Crystal record: Au3CuAg2 (C2/m)

Au3CuAg2 was derived from AuCu (P4/mmm) by replacing 66.7% of the Cu by Ag in an ordered pattern.

Structure relaxed by PBEsol in a DFT program. Relaxed separately: the hybrid HSE06 and the machine-learned potential PET-MAD-S 1.6.

Computing times, on virtual CPUs of a shared AMD EPYC server
Method | k-points | One run
PBEsol | 15×15×10 | 90 s on 2 CPUs
r2SCAN | 15×15×10 | 85 s on 2 CPUs
HSE06 | 12×12×8 | 66 s on 16 CPUs
PET-MAD-S 1.6 | n/a | under 1 s on 1 CPU
One run is the wall time to compute the 6-atom cell from scratch, at fixed geometry with those k-points, plus any analysis of its bands, orbitals and charges, which differs between methods.

HSE06 tends to make a metal's bands too wide and its moments too large, so a GGA is often nearer to measurement. The density of states is a broadened average over interpolated bands, and can be 20% or more from the value at the Fermi level itself.

Formation energy (eV/atom): PBEsol gives −0.031, HSE06 gives −0.046, PET-MAD-S 1.6 gives −0.016
Volume per atom (Å³): PBEsol gives 15.98, HSE06 gives 16.69, PET-MAD-S 1.6 gives 16.61
Bulk modulus (GPa): PBEsol gives 154, PET-MAD-S 1.6 gives 113
Density of states within 0.4 eV of E_F (states/eV per atom): PBEsol gives 0.26, HSE06 gives 0.22
Shear modulus (GPa): PBEsol gives 33, PET-MAD-S 1.6 gives 30
Debye temperature from elasticity (K): PBEsol gives 199, PET-MAD-S 1.6 gives 188

It has no band gap in PBEsol. It has none in HSE06 either.

At 0 K, PBEsol finds no imaginary vibration at the zone centre. Its PBEsol energy of mixing from AuCu and AuAg in the P4/mmm structure is +29 meV/atom.

The crystal is monoclinic (C2/m). Its primitive cell in JSON:
{"lattice_angstrom": [[2.7916, -2.7916, 0.0], [-2.8142, -0.0226, -4.0282], [2.8432, 2.8432, -4.0333]], "species": ["Ag", "Ag", "Cu", "Au", "Au", "Au"], "fractional": [[0.0037, 0.0073, 0.9937], [0.3297, 0.6593, 0.3396], [0.6667, 0.3333, 0.6667], [0.6667, 0.3333, 0.1667], [0.001, 0.002, 0.5052], [0.3323, 0.6647, 0.8281]]}